Relaxed structures: SiC

A uniaxial stress strained SiC along [0001]. Positive strain is tensile. The atoms and the rest of the lattice relaxed, so that the only stress is the imposed one.

SiC (R3m), +3% uniaxial strain along [0001], relaxed in PBEsol (VASP):
{"group": "R3m", "cell": {"a": 3.073, "c": 54.481}, "sites": [["C", "3a", 0, 0, 0.0356], ["C", "3a", 0, 0, 0.226], ["C", "3a", 0, 0, 0.3213], ["C", "3a", 0, 0, 0.4642], ["C", "3a", 0, 0, 0.6071], ["C", "3a", 0, 0, 0.7498], ["C", "3a", 0, 0, 0.8451], ["Si", "3a", 0, 0, 0.0001], ["Si", "3a", 0, 0, 0.1906], ["Si", "3a", 0, 0, 0.2859], ["Si", "3a", 0, 0, 0.4287], ["Si", "3a", 0, 0, 0.5715], ["Si", "3a", 0, 0, 0.7144], ["Si", "3a", 0, 0, 0.8097]]}

SiC (R3m), +4.5% uniaxial strain along [0001], relaxed in PBEsol (VASP):
{"group": "R3m", "cell": {"a": 3.07, "c": 55.275}, "sites": [["C", "3a", 0, 0, 0.0356], ["C", "3a", 0, 0, 0.226], ["C", "3a", 0, 0, 0.3213], ["C", "3a", 0, 0, 0.4642], ["C", "3a", 0, 0, 0.6071], ["C", "3a", 0, 0, 0.7498], ["C", "3a", 0, 0, 0.8451], ["Si", "3a", 0, 0, 0.0001], ["Si", "3a", 0, 0, 0.1906], ["Si", "3a", 0, 0, 0.2859], ["Si", "3a", 0, 0, 0.4287], ["Si", "3a", 0, 0, 0.5716], ["Si", "3a", 0, 0, 0.7144], ["Si", "3a", 0, 0, 0.8097]]}

SiC (R3m), +4.5% uniaxial strain along [0001], other dimensions held, relaxed in PBEsol (VASP):
{"group": "R3m", "cell": {"a": 3.081, "c": 55.275}, "sites": [["C", "3a", 0, 0, 0.0356], ["C", "3a", 0, 0, 0.226], ["C", "3a", 0, 0, 0.3213], ["C", "3a", 0, 0, 0.4642], ["C", "3a", 0, 0, 0.6071], ["C", "3a", 0, 0, 0.7498], ["C", "3a", 0, 0, 0.8451], ["Si", "3a", 0, 0, 0.0001], ["Si", "3a", 0, 0, 0.1906], ["Si", "3a", 0, 0, 0.2859], ["Si", "3a", 0, 0, 0.4287], ["Si", "3a", 0, 0, 0.5715], ["Si", "3a", 0, 0, 0.7144], ["Si", "3a", 0, 0, 0.8097]]}
